Relaxed structures: Sr2ZrTiO6

One point defect at a time was put into Sr2ZrTiO6: O vacancy (4-fold site); Sr vacancy; Ti-on-Sr antisite. The perfect cell has 30 atoms. Its lattice was held, and the atoms relaxed.

A neutral O vacancy (4-fold site) in Sr2ZrTiO6 (C2/m), 30-atom cell, spin-polarized, relaxed in r2SCAN:
29
Lattice="-3.3199 0 4.6333 6.5076 0 4.635 -1.5939 8.5052 -4.6341" pbc="T T T"
O -1.713 5.635 -0.913
O 3.117 8.35 -0.85
Ti 4.881 8.491 0.028
Ti -0.003 5.599 0.054
O 1.768 5.842 0.82
Sr -3.339 5.67 1.08
Sr 1.622 2.719 1.191
O -0.495 4.203 1.196
O -0.671 7.042 1.218
O -0.719 1.335 1.29
O 4.353 7.116 1.293
Zr -1.679 2.839 2.333
Zr 3.255 5.679 2.278
O 2.24 4.145 3.283
O -2.569 4.497 3.268
O -2.775 1.467 3.434
O 2.273 7.132 3.405
Sr -0.108 0.005 3.456
O 2.173 1.284 3.513
Sr 4.891 2.921 3.472
Sr 0.02 5.633 3.475
O -0.18 2.78 3.763
Ti 1.596 2.839 4.621
O 3.361 2.896 5.505
O -1.57 0.035 5.566
Sr 3.228 0.045 5.838
O 0.964 4.266 5.794
O 0.954 1.517 6.027
Zr -0.019 0.043 6.938

A neutral O vacancy (4-fold site) in Sr2ZrTiO6 (C2/m), 30-atom cell, spin-polarized, relaxed in PBEsol (doubtful):
29
Lattice="-3.3077 0 4.6122 6.4746 0 4.6073 -1.5835 8.4629 -4.6098" pbc="T T T"
O -1.713 5.606 -0.89
O 3.095 8.306 -0.831
Ti 4.856 8.449 0.023
Ti -0.003 5.569 0.058
O 1.768 5.821 0.796
Sr -3.336 5.642 1.071
Sr 1.608 2.696 1.189
O -0.475 4.18 1.206
O -0.655 7.005 1.224
O -0.704 1.329 1.293
O 4.346 7.083 1.296
Zr -1.675 2.827 2.322
Zr 3.238 5.65 2.264
O -2.577 4.473 3.246
O 2.209 4.124 3.261
Sr -0.115 0.006 3.431
O -2.776 1.459 3.408
Sr 4.873 2.913 3.444
O 2.246 7.094 3.382
O 2.148 1.277 3.48
Sr 0.018 5.611 3.456
O -0.19 2.763 3.765
Ti 1.584 2.824 4.592
O -1.555 0.037 5.522
O 3.351 2.881 5.453
Sr 3.207 0.041 5.807
O 0.967 4.244 5.773
O 0.968 1.511 6.005
Zr -0.022 0.043 6.9

A neutral Sr vacancy in Sr2ZrTiO6 (C2/m), 30-atom cell, spin-polarized, relaxed in r2SCAN:
29
Lattice="-3.3199 0 4.6333 6.5076 0 4.635 -1.5939 8.5052 -4.6341" pbc="T T T"
O 0.646 4.293 -1.265
O 0.608 7.024 -1.272
O -1.725 5.58 -0.953
Ti 0.014 5.696 -0.015
O 1.7 5.575 0.901
Sr 1.624 2.838 1.147
Sr -3.29 5.668 1.147
O -0.662 4.241 1.199
O -0.811 6.952 1.208
O -0.567 1.367 1.297
O 4.347 7.138 1.298
Zr -1.691 2.764 2.278
Zr 3.223 5.741 2.279
Zr 3.299 0 2.373
O 2.202 1.481 3.362
Sr 4.885 2.872 3.441
O 2.24 4.212 3.369
Sr -0.029 5.633 3.44
Sr -0.006 0 3.501
O -2.58 1.449 3.58
O 2.333 7.056 3.581
O 4.888 0 3.653
O -0.131 2.925 3.682
Ti 1.608 2.809 4.619
Ti 6.482 0 4.651
O 3.294 2.93 5.535
O -1.548 0 5.573
O 0.783 1.553 5.842
O 0.932 4.264 5.833

A neutral Sr vacancy in Sr2ZrTiO6 (C2/m), 30-atom cell, spin-polarized, relaxed in PBEsol:
29
Lattice="-3.3077 0 4.6122 6.4746 0 4.6073 -1.5835 8.4629 -4.6098" pbc="T T T"
O 0.634 4.279 -1.279
O 0.583 7 -1.268
O -1.729 5.54 -0.931
Ti 0.012 5.667 -0.014
O 1.711 5.539 0.868
Sr 1.616 2.81 1.138
Sr -3.275 5.653 1.141
O -0.638 4.212 1.195
O -0.801 6.905 1.223
O -0.553 1.353 1.315
O 4.338 7.11 1.312
Zr -1.685 2.754 2.268
Zr 3.206 5.709 2.265
Zr 3.281 0 2.356
O 2.166 1.463 3.342
O 2.218 4.184 3.33
Sr 4.865 2.87 3.416
Sr -0.027 5.593 3.419
Sr -0.005 0 3.482
O 4.853 0 3.646
O -2.595 1.457 3.564
O 2.297 7.006 3.561
O -0.146 2.923 3.679
Ti 6.454 0 4.623
Ti 1.596 2.796 4.596
O -1.527 0 5.522
O 3.295 2.924 5.478
O 0.782 1.558 5.833
O 0.945 4.251 5.805

A neutral Ti-on-Sr antisite in Sr2ZrTiO6 (C2/m), 30-atom cell, spin-polarized, relaxed in r2SCAN:
30
Lattice="-3.3199 0 4.6333 6.5076 0 4.635 -1.5939 8.5052 -4.6341" pbc="T T T"
O 0.674 6.923 -1.415
O 0.514 4.154 -1.156
O -1.805 5.834 -0.808
Ti 0.048 5.661 0.015
O 1.794 5.503 0.806
O -0.485 1.503 1.181
Sr 1.609 2.954 1.197
Sr -3.305 5.551 1.196
O 4.429 7.002 1.182
O -0.237 7.234 1.299
O 4.21 4.077 1.375
O -0.704 4.428 1.374
Zr 3.246 0 2.323
Zr -1.66 2.797 2.307
Zr 3.254 5.709 2.308
O 2.022 7.275 2.997
O 2.268 1.582 3.219
Sr 0.065 0 3.434
Sr 4.885 2.771 3.475
O 2.108 4.351 3.478
Sr -0.028 5.735 3.474
O -0.211 2.671 3.827
O 4.266 0 4.339
Ti 6.482 0 4.627
Ti 1.642 2.845 4.649
O -1.449 0 5.445
O 3.388 3.002 5.44
O 1.357 1.272 5.933
Ti 3.097 0 5.953
O 3.616 1.231 7.631

A neutral Ti-on-Sr antisite in Sr2ZrTiO6 (C2/m), 30-atom cell, spin-polarized, relaxed in PBEsol:
30
Lattice="-3.3077 0 4.6122 6.4746 0 4.6073 -1.5835 8.4629 -4.6098" pbc="T T T"
O 0.657 6.883 -1.442
O 0.515 4.116 -1.16
O -1.803 5.826 -0.802
Ti 0.017 0 0.041
Ti 0.044 5.637 0.005
O 1.805 5.487 0.789
O -0.453 1.492 1.134
O 4.438 6.971 1.132
Sr 1.604 2.971 1.182
Sr -3.287 5.492 1.185
O -0.217 7.213 1.304
O 4.199 4.063 1.372
O -0.693 4.4 1.375
Zr -1.657 2.793 2.29
Zr 3.234 5.67 2.288
Zr 3.231 0 2.357
O 1.999 7.256 2.974
O 2.241 1.58 3.168
Sr 0.067 0 3.436
Sr 4.866 2.765 3.448
O 2.098 4.347 3.449
Sr -0.025 5.698 3.45
O -0.22 2.637 3.808
O 4.171 0 4.376
Ti 1.628 2.826 4.615
O -1.468 0 5.393
O 3.388 2.976 5.398
O 1.367 1.25 5.914
Ti 3.023 0 5.992
O 3.583 1.207 7.584
